Tetragonal YGe2NbO8 from first principles

The starting structure is a calculated one from the Alexandria database (agm004886153).

The geometry is from r2SCAN (our DFT code, 500 eV cutoff) under symmetry constraints. Single-point runs followed with the hybrid HSE06 (our DFT code). Values from PBEsol (our DFT code) follow a separate relaxation.

Computing times, on virtual CPUs of a shared AMD EPYC server
Method | k-points | One run
r2SCAN (our DFT code) | 5×5×5 | 40 s on 1 CPU
PBEsol (our DFT code) | 5×5×5 | 35 s on 1 CPU
v2-sregTM (VASP) | 5×5×5 | not given
mBJ (VASP) | 5×5×5 | not given
DD-RSH-CAM (VASP) | 3×3×3 | not given
HSE06 (our DFT code) | 3×3×3 | 40 s on 1 CPU
HSE06+BSE (VASP) | 5×5×5 | not given
One run is the wall time to compute the 12-atom cell from scratch, at fixed geometry with those k-points, plus any analysis of its bands, orbitals and charges, which differs between methods. One run of DD-RSH-CAM (VASP) leaves out the run for its permittivity. The time of a method with +BSE in its name includes its semilocal bands and screening, but not the run whose gap it borrows.

For the thermal conductivity, force constants were fitted to randomly displaced supercells, with k-meshes of their own, for the phonons' Boltzmann equation with three-phonon, four-phonon and isotope scattering. The crystal is perfect, ordered and at its 0 K volume, and conduction and scattering by electrons are left out. With r2SCAN or PBEsol, half of about 90 measured crystals came within a fifth and nine in ten within a factor of 2, not counting the softest and most anharmonic, for which no value is given. Heat that tunnels between modes is added, by Wigner's formula. A learned potential lacks long-range dipole forces, and is typically 10 to 25% from DFT.

Tetragonal, I-4m2 (No. 119), with a = 6.780 Å, c = 6.218 Å
O 8i (0, 0.199, 0.319), 8i (0.324, 0, 0.046)
Ge 2b (0, 0, 1/2), 2d (1/2, 0, 1/4)
Y 2a (0, 0, 0)
Nb 2c (0, 1/2, 1/4)

At 0 K, r2SCAN finds no imaginary vibration at the zone centre.

Property | Method and value
Band gap (eV) | r2SCAN gives 3.37, HSE06 gives 4.53, PBEsol gives 3.01
Formation energy (eV/atom) | r2SCAN gives −2.528, PBEsol gives −2.382
Volume per atom (Å³) | r2SCAN gives 11.91, PBEsol gives 11.87
Mean lattice thermal conductivity at 300 K (W/(m K)) | r2SCAN gives 9.42, PBEsol gives 8.74

In r2SCAN the gap is indirect; the valence edge is mainly O p; the conduction edge is mainly Nb d. The hybrid DD-RSH-CAM in the program VASP disagrees on the band gap, giving 5.87 eV. Excitons were added by the Bethe-Salpeter equation (HSE06+BSE, in VASP), on PBEsol bands moved rigidly to the gap of HSE06. In tests, such excitons' binding energies lay up to 35% above those of published calculations. The ions are held still. In a polar crystal their screening weakens the real binding, at times severalfold if it is well under 1 eV. The equation's k-mesh and limited bands can put its refractive index 5% off, or 10% near the absorption edge. HSE06's gap is often 1 to 3 eV too narrow in a wide-gap crystal, and about 1 eV in a thin film, which puts the excitons too low by as much, and an index up to 15% too high. In HSE06+BSE, the lowest direct exciton's binding energy is 0.85 eV, the lowest bright exciton's energy is 3.97 eV and the mean refractive index at 589 nm is 2.22. The binding energy counts from the smallest direct gap, and that exciton is dark or weak.